Crystal record: HfWS4 (Pc)

HfWS4 was built from HfWO4 (Pc; itself made from HfO2 by substitution) by replacing O by S.

PBE: plane-wave DFT (VASP), gave the structure
PET-MAD-S 1.6: machine-learned potential, relaxed for itself

Computing times, on virtual CPUs of a shared server
Method | k-points | One run
PBE (VASP) | 6×6×5 | 2.4 min on 6 CPUs
PET-MAD-S 1.6 | n/a | under 1 s on 1 CPU
One run is the wall time to compute the 12-atom cell from scratch, at fixed geometry with those k-points, plus any analysis of its bands, orbitals and charges, which differs between methods.

The formation energy's elemental references include the S8 molecule. The density of states is a broadened average over interpolated bands, and can be 20% or more from the value at the Fermi level itself.

The crystal is monoclinic (Pc). Its primitive cell in extended XYZ format, in Å:
12
Lattice="1.2264 -5.9581 0 0 0 6.0488 -6.3819 -0.0621 0" pbc="T T T"
S -5.721 -2.611 2.975
S -2.589 -3.33 6.033
S 0.602 -3.299 0.016
S -2.53 -2.58 3.074
S -2.237 -0.518 0.421
S 0.201 -5.632 3.545
S -2.99 -5.663 2.503
S -5.428 -0.549 5.628
Hf -4.158 -4.271 4.16
Hf -0.967 -4.24 1.889
W -4.153 -1.73 1.157
W -0.962 -1.699 4.892

Property | PBE | PET-MAD-S 1.6
Formation energy (eV/atom) | −0.794 | n/a
Volume per atom (Å³) | 19.21 | 18.88
Bulk modulus (GPa) | n/a | 113
Density of states within 0.4 eV of E_F (states/eV per atom) | 0.42 | n/a

It has no band gap in PBE, and the states at the Fermi level are mainly W d.

At 0 K, PET-MAD-S 1.6 finds no imaginary vibration at the zone centre.